Relaxed structures: InN

In InN, one In atom in 16 was replaced by Co or Pt. All runs used one cell of 32 atoms, in which the atoms and the lattice relaxed.

Co substituting for In in InN (Fm-3m), 1 in 16, relaxed in r2SCAN (VASP):
{"group": "Im-3m", "cell": {"a": 9.255}, "sites": [["Co", "2a", 0, 0, 0], ["In", "6b", 0, 0, 0.5], ["In", "24h", 0, 0.2469, 0.2469], ["N", "8c", 0.25, 0.25, 0.25], ["N", "12d", 0, 0.25, 0.5], ["N", "12e", 0, 0, 0.2354]]}

Co substituting for In in InN (Fm-3m), 1 in 16, relaxed in PBEsol (Quantum ESPRESSO):
{"group": "Im-3m", "cell": {"a": 9.235}, "sites": [["Co", "2a", 0, 0, 0], ["In", "6b", 0, 0, 0.5], ["In", "24h", 0, 0.2466, 0.2466], ["N", "8c", 0.25, 0.25, 0.25], ["N", "12d", 0, 0.25, 0.5], ["N", "12e", 0, 0, 0.2318]]}

Pt substituting for In in InN (Fm-3m), 1 in 16, relaxed in r2SCAN (VASP):
{"group": "Im-3m", "cell": {"a": 9.32}, "sites": [["In", "6b", 0, 0, 0.5], ["In", "24h", 0, 0.2486, 0.2486], ["N", "8c", 0.25, 0.25, 0.25], ["N", "12d", 0, 0.25, 0.5], ["N", "12e", 0, 0, 0.2372], ["Pt", "2a", 0, 0, 0]]}

Pt substituting for In in InN (Fm-3m), 1 in 16, relaxed in PBEsol (Quantum ESPRESSO):
{"group": "Im-3m", "cell": {"a": 9.306}, "sites": [["In", "6b", 0, 0, 0.5], ["In", "24h", 0, 0.2484, 0.2484], ["N", "8c", 0.25, 0.25, 0.25], ["N", "12d", 0, 0.25, 0.5], ["N", "12e", 0, 0, 0.2324], ["Pt", "2a", 0, 0, 0]]}
